Monoclinic CsRbLi3I5 from first principles

CsRbLi3I5 was built from Cs2Li3I5 (C2/m) by replacing 50% of the Cs by Rb in an ordered pattern.

Method
We optimised the atoms and lattice with plane-wave PBEsol in our DFT code, keeping the symmetry. We then ran the hybrid HSE06 (Quantum ESPRESSO) and the hybrid RS-DDH+SOC (our DFT code) on the result.

Computing times, on virtual CPUs of a shared AMD EPYC server
Method | k-points | One run
PBEsol (our DFT code) | 6×6×6 | 3.4 min on 1 CPU
r2SCAN (our DFT code) | 6×6×6 | 1.9 min on 2 CPUs
mTASK (VASP) | 6×6×6 | not given
HSE06 (Quantum ESPRESSO) | 3×3×3 | not given
RS-DDH+SOC (our DFT code) | 3×3×3 | 5 min on 6 CPUs
One run is the wall time to compute the 10-atom cell from scratch, at fixed geometry with those k-points, plus any analysis of its bands, orbitals and charges, which differs between methods. One run of RS-DDH+SOC (our DFT code) leaves out the run for its permittivity.

The formation energy's elemental references include the I2 molecule. RS-DDH is a range-separated dielectric-dependent hybrid on PBE, with a quarter of exact exchange within the Thomas-Fermi range and a share 1/ε∞ beyond it. By the cell's electronic permittivity in PBEsol, 1/ε∞ is 29.2%.

Structure
The crystal is monoclinic, Cm (No. 8), with a = 16.147 Å, b = 4.622 Å, c = 10.766 Å, β = 115.7°. Its sites are Li 2a (0.0001, 0, 0.0016), 2a (0.5554, 0, 0.2942), 2a (0.4478, 0, 0.7086); I 2a (0.4916, 0, 0.4915), 2a (0.8587, 0, 0.7032), 2a (0.1490, 0, 0.3059), 2a (0.6051, 0, 0.9443), 2a (0.3962, 0, 0.0619); Rb 2a (0.8169, 0, 0.2645); Cs 2a (0.1792, 0, 0.7243). Cs has 7 I at 3.77 to 3.85 Å; Rb has 7 I at 3.65 to 3.76 Å.

Properties
Property | Method and value
Band gap (eV) | PBEsol gives 3.82, HSE06 gives 5.10, RS-DDH+SOC gives 5.62
Formation energy (eV/atom) | PBEsol gives −1.499
Volume per atom (Å³) | PBEsol gives 36.20
Mean static permittivity | PBEsol gives 8.7
Bulk modulus (GPa) | PBEsol gives 12
Harmonic-mean electron mass (m_e) | PBEsol gives 0.305

In PBEsol the gap is direct; the valence edge is mainly I p. mTASK in the program VASP disagrees on the band gap, giving 7.13 eV.

Stability
At 0 K, PBEsol finds no imaginary vibration at the zone centre.